Relaxed structures: CdMg7S6Se2

In CdMg7S6Se2, every Cd atom was replaced by Be, Sn, Hg or Pb. Each began in the structure of CdMg7S6Se2, and the atoms and the lattice relaxed within its symmetry.

CdMg7S6Se2 (P3m1), relaxed in HSE06 (VASP):
{"group": "P3m1", "cell": {"a": 4.077, "c": 26.523}, "sites": [["Cd", "1a", 0, 0, 0.2525], ["Mg", "1a", 0, 0, 0.0042], ["Mg", "1a", 0, 0, 0.4975], ["Mg", "1a", 0, 0, 0.7509], ["Mg", "1b", "1/3", "2/3", 0.1255], ["Mg", "1b", "1/3", "2/3", 0.6189], ["Mg", "1c", "2/3", "1/3", 0.3772], ["Mg", "1c", "2/3", "1/3", 0.8722], ["S", "1a", 0, 0, 0.0967], ["S", "1a", 0, 0, 0.3488], ["S", "1a", 0, 0, 0.59], ["S", "1a", 0, 0, 0.8434], ["S", "1b", "1/3", "2/3", 0.2178], ["S", "1c", "2/3", "1/3", 0.4693], ["Se", "1b", "1/3", "2/3", 0.7159], ["Se", "1c", "2/3", "1/3", 0.9692]]}

BeMg7S6Se2 (P3m1), unstable to distortion according to a learned potential, relaxed in PBEsol (VASP):
{"group": "P3m1", "cell": {"a": 3.971, "c": 26.16}, "sites": [["Be", "1a", 0, 0, 0.2543], ["Mg", "1a", 0, 0, 0.0136], ["Mg", "1a", 0, 0, 0.4895], ["Mg", "1a", 0, 0, 0.7516], ["Mg", "1b", "1/3", "2/3", 0.139], ["Mg", "1b", "1/3", "2/3", 0.6149], ["Mg", "1c", "2/3", "1/3", 0.3646], ["Mg", "1c", "2/3", "1/3", 0.8769], ["S", "1a", 0, 0, 0.1069], ["S", "1a", 0, 0, 0.3336], ["S", "1a", 0, 0, 0.5828], ["S", "1a", 0, 0, 0.8448], ["S", "1b", "1/3", "2/3", 0.2327], ["S", "1c", "2/3", "1/3", 0.4577], ["Se", "1b", "1/3", "2/3", 0.7126], ["Se", "1c", "2/3", "1/3", 0.9746]]}

BeMg7S6Se2 (P3m1), unstable to distortion according to a learned potential, relaxed in r2SCAN (VASP):
{"group": "P3m1", "cell": {"a": 3.98, "c": 26.153}, "sites": [["Be", "1a", 0, 0, 0.2547], ["Mg", "1a", 0, 0, 0.0128], ["Mg", "1a", 0, 0, 0.49], ["Mg", "1a", 0, 0, 0.7514], ["Mg", "1b", "1/3", "2/3", 0.1382], ["Mg", "1b", "1/3", "2/3", 0.6153], ["Mg", "1c", "2/3", "1/3", 0.365], ["Mg", "1c", "2/3", "1/3", 0.8766], ["S", "1a", 0, 0, 0.1061], ["S", "1a", 0, 0, 0.3342], ["S", "1a", 0, 0, 0.5833], ["S", "1a", 0, 0, 0.8447], ["S", "1b", "1/3", "2/3", 0.2319], ["S", "1c", "2/3", "1/3", 0.4583], ["Se", "1b", "1/3", "2/3", 0.713], ["Se", "1c", "2/3", "1/3", 0.9744]]}

SnMg7S6Se2 (P3m1), unstable to distortion according to a learned potential, relaxed in PBEsol (VASP):
{"group": "P3m1", "cell": {"a": 4.072, "c": 27.298}, "sites": [["Mg", "1a", 0, 0, 0.5055], ["Mg", "1a", 0, 0, 0.7509], ["Mg", "1a", 0, 0, 0.9963], ["Mg", "1b", "1/3", "2/3", 0.1132], ["Mg", "1b", "1/3", "2/3", 0.6227], ["Mg", "1c", "2/3", "1/3", 0.3901], ["Mg", "1c", "2/3", "1/3", 0.8681], ["S", "1a", 0, 0, 0.0866], ["S", "1a", 0, 0, 0.3619], ["S", "1a", 0, 0, 0.5958], ["S", "1a", 0, 0, 0.8413], ["S", "1b", "1/3", "2/3", 0.2038], ["S", "1c", "2/3", "1/3", 0.4797], ["Se", "1b", "1/3", "2/3", 0.7174], ["Se", "1c", "2/3", "1/3", 0.9628], ["Sn", "1a", 0, 0, 0.2539]]}

SnMg7S6Se2 (P3m1), unstable to distortion according to a learned potential, relaxed in r2SCAN (VASP):
{"group": "P3m1", "cell": {"a": 4.073, "c": 27.414}, "sites": [["Mg", "1a", 0, 0, 0.5064], ["Mg", "1a", 0, 0, 0.7509], ["Mg", "1a", 0, 0, 0.9954], ["Mg", "1b", "1/3", "2/3", 0.1121], ["Mg", "1b", "1/3", "2/3", 0.6235], ["Mg", "1c", "2/3", "1/3", 0.391], ["Mg", "1c", "2/3", "1/3", 0.8679], ["S", "1a", 0, 0, 0.0856], ["S", "1a", 0, 0, 0.3629], ["S", "1a", 0, 0, 0.5966], ["S", "1a", 0, 0, 0.8411], ["S", "1b", "1/3", "2/3", 0.2024], ["S", "1c", "2/3", "1/3", 0.4805], ["Se", "1b", "1/3", "2/3", 0.7179], ["Se", "1c", "2/3", "1/3", 0.9624], ["Sn", "1a", 0, 0, 0.2533]]}

HgMg7S6Se2 (P3m1), relaxed in HSE06 (VASP):
{"group": "P3m1", "cell": {"a": 4.082, "c": 26.535}, "sites": [["Hg", "1a", 0, 0, 0.2534], ["Mg", "1a", 0, 0, 0.0038], ["Mg", "1a", 0, 0, 0.4977], ["Mg", "1a", 0, 0, 0.7508], ["Mg", "1b", "1/3", "2/3", 0.1249], ["Mg", "1b", "1/3", "2/3", 0.6189], ["Mg", "1c", "2/3", "1/3", 0.3774], ["Mg", "1c", "2/3", "1/3", 0.8719], ["S", "1a", 0, 0, 0.0963], ["S", "1a", 0, 0, 0.3498], ["S", "1a", 0, 0, 0.5902], ["S", "1a", 0, 0, 0.8432], ["S", "1b", "1/3", "2/3", 0.2174], ["S", "1c", "2/3", "1/3", 0.4696], ["Se", "1b", "1/3", "2/3", 0.7159], ["Se", "1c", "2/3", "1/3", 0.9689]]}

HgMg7S6Se2 (P3m1), relaxed in PBEsol (VASP):
{"group": "P3m1", "cell": {"a": 4.075, "c": 26.446}, "sites": [["Hg", "1a", 0, 0, 0.2535], ["Mg", "1a", 0, 0, 0.0043], ["Mg", "1a", 0, 0, 0.4971], ["Mg", "1a", 0, 0, 0.7507], ["Mg", "1b", "1/3", "2/3", 0.1255], ["Mg", "1b", "1/3", "2/3", 0.6184], ["Mg", "1c", "2/3", "1/3", 0.3768], ["Mg", "1c", "2/3", "1/3", 0.872], ["S", "1a", 0, 0, 0.097], ["S", "1a", 0, 0, 0.3496], ["S", "1a", 0, 0, 0.5898], ["S", "1a", 0, 0, 0.8434], ["S", "1b", "1/3", "2/3", 0.2182], ["S", "1c", "2/3", "1/3", 0.4692], ["Se", "1b", "1/3", "2/3", 0.7155], ["Se", "1c", "2/3", "1/3", 0.9691]]}

HgMg7S6Se2 (P3m1), relaxed in r2SCAN (VASP):
{"group": "P3m1", "cell": {"a": 4.078, "c": 26.537}, "sites": [["Hg", "1a", 0, 0, 0.2537], ["Mg", "1a", 0, 0, 0.0036], ["Mg", "1a", 0, 0, 0.4979], ["Mg", "1a", 0, 0, 0.7508], ["Mg", "1b", "1/3", "2/3", 0.1246], ["Mg", "1b", "1/3", "2/3", 0.6191], ["Mg", "1c", "2/3", "1/3", 0.3775], ["Mg", "1c", "2/3", "1/3", 0.8719], ["S", "1a", 0, 0, 0.096], ["S", "1a", 0, 0, 0.3502], ["S", "1a", 0, 0, 0.5903], ["S", "1a", 0, 0, 0.8431], ["S", "1b", "1/3", "2/3", 0.2169], ["S", "1c", "2/3", "1/3", 0.4697], ["Se", "1b", "1/3", "2/3", 0.7159], ["Se", "1c", "2/3", "1/3", 0.9687]]}

PbMg7S6Se2 (P3m1), unstable to distortion according to a learned potential, relaxed in HSE06 (VASP):
{"group": "P3m1", "cell": {"a": 4.092, "c": 27.422}, "sites": [["Mg", "1a", 0, 0, 0.5069], ["Mg", "1a", 0, 0, 0.7509], ["Mg", "1a", 0, 0, 0.9947], ["Mg", "1b", "1/3", "2/3", 0.1112], ["Mg", "1b", "1/3", "2/3", 0.6237], ["Mg", "1c", "2/3", "1/3", 0.3919], ["Mg", "1c", "2/3", "1/3", 0.8676], ["Pb", "1a", 0, 0, 0.2533], ["S", "1a", 0, 0, 0.0849], ["S", "1a", 0, 0, 0.3638], ["S", "1a", 0, 0, 0.5971], ["S", "1a", 0, 0, 0.841], ["S", "1b", "1/3", "2/3", 0.2013], ["S", "1c", "2/3", "1/3", 0.4813], ["Se", "1b", "1/3", "2/3", 0.7182], ["Se", "1c", "2/3", "1/3", 0.9621]]}

PbMg7S6Se2 (P3m1), unstable to distortion according to a learned potential, relaxed in PBEsol (VASP):
{"group": "P3m1", "cell": {"a": 4.084, "c": 27.319}, "sites": [["Mg", "1a", 0, 0, 0.5062], ["Mg", "1a", 0, 0, 0.7509], ["Mg", "1a", 0, 0, 0.9955], ["Mg", "1b", "1/3", "2/3", 0.112], ["Mg", "1b", "1/3", "2/3", 0.6231], ["Mg", "1c", "2/3", "1/3", 0.3912], ["Mg", "1c", "2/3", "1/3", 0.8677], ["Pb", "1a", 0, 0, 0.254], ["S", "1a", 0, 0, 0.0857], ["S", "1a", 0, 0, 0.3632], ["S", "1a", 0, 0, 0.5965], ["S", "1a", 0, 0, 0.8411], ["S", "1b", "1/3", "2/3", 0.2022], ["S", "1c", "2/3", "1/3", 0.4807], ["Se", "1b", "1/3", "2/3", 0.7177], ["Se", "1c", "2/3", "1/3", 0.9623]]}

PbMg7S6Se2 (P3m1), held on the lattice of CdMg7S6Se2, relaxed in HSE06 (VASP):
{"group": "P3m1", "cell": {"a": 4.077, "c": 26.523}, "sites": [["Mg", "1a", 0, 0, 0.5061], ["Mg", "1a", 0, 0, 0.75], ["Mg", "1a", 0, 0, 0.9937], ["Mg", "1b", "1/3", "2/3", 0.1098], ["Mg", "1b", "1/3", "2/3", 0.6228], ["Mg", "1c", "2/3", "1/3", 0.392], ["Mg", "1c", "2/3", "1/3", 0.8665], ["Pb", "1a", 0, 0, 0.2537], ["S", "1a", 0, 0, 0.0853], ["S", "1a", 0, 0, 0.3653], ["S", "1a", 0, 0, 0.5978], ["S", "1a", 0, 0, 0.8416], ["S", "1b", "1/3", "2/3", 0.2015], ["S", "1c", "2/3", "1/3", 0.4827], ["Se", "1b", "1/3", "2/3", 0.7187], ["Se", "1c", "2/3", "1/3", 0.9624]]}

PbMg7S6Se2 (P3m1), held on the lattice of CdMg7S6Se2, relaxed in PBEsol (VASP):
{"group": "P3m1", "cell": {"a": 4.068, "c": 26.437}, "sites": [["Mg", "1a", 0, 0, 0.5054], ["Mg", "1a", 0, 0, 0.75], ["Mg", "1a", 0, 0, 0.9944], ["Mg", "1b", "1/3", "2/3", 0.1105], ["Mg", "1b", "1/3", "2/3", 0.6221], ["Mg", "1c", "2/3", "1/3", 0.3913], ["Mg", "1c", "2/3", "1/3", 0.8665], ["Pb", "1a", 0, 0, 0.2543], ["S", "1a", 0, 0, 0.0862], ["S", "1a", 0, 0, 0.3649], ["S", "1a", 0, 0, 0.5972], ["S", "1a", 0, 0, 0.8418], ["S", "1b", "1/3", "2/3", 0.2022], ["S", "1c", "2/3", "1/3", 0.4823], ["Se", "1b", "1/3", "2/3", 0.7182], ["Se", "1c", "2/3", "1/3", 0.9626]]}

PbMg7S6Se2 (P3m1), held on the lattice of CdMg7S6Se2, relaxed in r2SCAN (VASP):
{"group": "P3m1", "cell": {"a": 4.073, "c": 26.511}, "sites": [["Mg", "1a", 0, 0, 0.5061], ["Mg", "1a", 0, 0, 0.7501], ["Mg", "1a", 0, 0, 0.9937], ["Mg", "1b", "1/3", "2/3", 0.1097], ["Mg", "1b", "1/3", "2/3", 0.6229], ["Mg", "1c", "2/3", "1/3", 0.3919], ["Mg", "1c", "2/3", "1/3", 0.8666], ["Pb", "1a", 0, 0, 0.2539], ["S", "1a", 0, 0, 0.0852], ["S", "1a", 0, 0, 0.3655], ["S", "1a", 0, 0, 0.5978], ["S", "1a", 0, 0, 0.8416], ["S", "1b", "1/3", "2/3", 0.2011], ["S", "1c", "2/3", "1/3", 0.4827], ["Se", "1b", "1/3", "2/3", 0.7187], ["Se", "1c", "2/3", "1/3", 0.9624]]}
